Relaxed structures: Mg3YCu3

The outermost plane of Mg on both faces of a (0001) film of Mg3YCu3 was replaced by Li, Zn or Cd. The film has 28 atoms in its cell. They relaxed, at the in-plane lattice that an earlier step gave it.

A (0001) film of Mg3YCu3, about 9 Å thick (on the ordered crystal's own axes), relaxed in PBEsol:
28
Lattice="8.2174 0 0 -4.1087 7.1165 0 0 0 19.5403" pbc="T T F"
Mg 0.734 1.735 6.219
Mg -2.973 5.613 6.219
Mg 2.239 6.885 6.219
Cu -1.052 3.742 6.721
Cu 1.394 4.334 6.721
Cu -0.342 6.157 6.721
Y 4.109 2.372 6.82
Cu 4.936 0.218 8.495
Cu 1.83 2.733 8.495
Cu 5.561 4.165 8.495
Mg 2.097 0.128 8.597
Mg 7.058 1.752 8.597
Mg 3.171 5.237 8.597
Y 0 4.744 9.268
Y 4.109 2.372 10.272
Mg 0.937 1.88 10.944
Mg -2.949 5.365 10.944
Mg 2.012 6.988 10.944
Cu -1.452 2.951 11.045
Cu 2.279 4.383 11.045
Cu -0.827 6.898 11.045
Y 0 4.744 12.72
Cu 4.451 0.96 12.819
Cu 2.714 2.782 12.819
Cu 5.161 3.375 12.819
Mg 1.87 0.232 13.322
Mg 7.082 1.503 13.322
Mg 3.375 5.381 13.322

A (0001) film of Mg3YCu3, about 9 Å thick (on the ordered crystal's own axes), with Li for the outermost Mg, relaxed in PBEsol:
28
Lattice="8.2174 0 0 -4.1087 7.1165 0 0 0 20.1032" pbc="T T F"
Li 0.723 1.834 6.553
Li -2.882 5.574 6.553
Li 2.159 6.825 6.553
Cu -1.061 3.768 7.057
Cu 1.376 4.313 7.057
Cu -0.315 6.152 7.057
Y 4.109 2.372 7.172
Mg 2.02 0.118 8.827
Mg 7.106 1.69 8.827
Mg 3.201 5.309 8.827
Cu 4.897 0.244 8.853
Cu 1.872 2.753 8.853
Cu 5.558 4.119 8.853
Y 0 4.744 9.498
Y 4.109 2.372 10.605
Mg 0.908 1.808 11.276
Cu -1.449 2.998 11.25
Cu 2.237 4.363 11.25
Mg -2.997 5.426 11.276
Cu -0.788 6.872 11.25
Mg 2.089 6.999 11.276
Y 0 4.744 12.931
Cu 4.424 0.965 13.046
Cu 2.732 2.803 13.046
Cu 5.17 3.349 13.046
Li 1.949 0.291 13.55
Li 6.99 1.543 13.55
Li 3.386 5.283 13.55

A (0001) film of Mg3YCu3, about 9 Å thick (on the ordered crystal's own axes), with Zn for the outermost Mg, relaxed in PBEsol:
28
Lattice="8.2174 0 0 -4.1087 7.1165 0 0 0 20.1032" pbc="T T F"
Zn 0.848 1.979 6.943
Zn -2.819 5.392 6.943
Zn 1.971 6.862 6.943
Cu -1.021 3.652 6.966
Cu 1.456 4.406 6.966
Cu -0.436 6.174 6.966
Y 4.109 2.372 7.072
Mg 2.008 0.219 8.825
Mg 7.024 1.63 8.825
Mg 3.294 5.268 8.825
Cu 4.712 0.302 8.928
Cu 2.014 2.885 8.928
Cu 5.6 3.93 8.928
Y 0 4.744 9.391
Y 4.109 2.372 10.712
Cu -1.491 3.187 11.175
Cu 2.094 4.232 11.175
Cu -0.603 6.814 11.175
Mg 0.815 1.849 11.278
Mg -2.915 5.487 11.278
Mg 2.101 6.898 11.278
Y 0 4.744 13.031
Cu 4.544 0.942 13.137
Cu 2.652 2.71 13.137
Cu 5.129 3.464 13.137
Zn 2.138 0.255 13.16
Zn 6.928 1.724 13.16
Zn 3.26 5.138 13.16

A (0001) film of Mg3YCu3, about 9 Å thick (on the ordered crystal's own axes), with Cd for the outermost Mg, relaxed in PBEsol:
28
Lattice="8.2174 0 0 -4.1087 7.1165 0 0 0 20.1032" pbc="T T F"
Cd 0.728 1.655 6.634
Cd -3.039 5.658 6.634
Cd 2.311 6.919 6.634
Y 4.109 2.372 7.05
Cu -1.066 3.743 6.983
Cu 1.4 4.321 6.983
Cu -0.334 6.168 6.983
Cu 4.844 0.256 8.831
Cu 1.909 2.794 8.831
Cu 5.574 4.067 8.831
Mg 2.098 0.159 8.88
Mg 7.031 1.737 8.88
Mg 3.197 5.22 8.88
Y 0 4.744 9.509
Y 4.109 2.372 10.595
Mg 0.911 1.896 11.224
Mg -2.922 5.379 11.224
Mg 2.011 6.958 11.224
Cu -1.465 3.05 11.273
Cu 2.2 4.323 11.273
Cu -0.735 6.86 11.273
Cu 4.442 0.948 13.12
Cu 2.709 2.795 13.12
Cu 5.175 3.373 13.12
Y 0 4.744 13.053
Cd 1.797 0.197 13.469
Cd 7.148 1.458 13.469
Cd 3.381 5.461 13.469
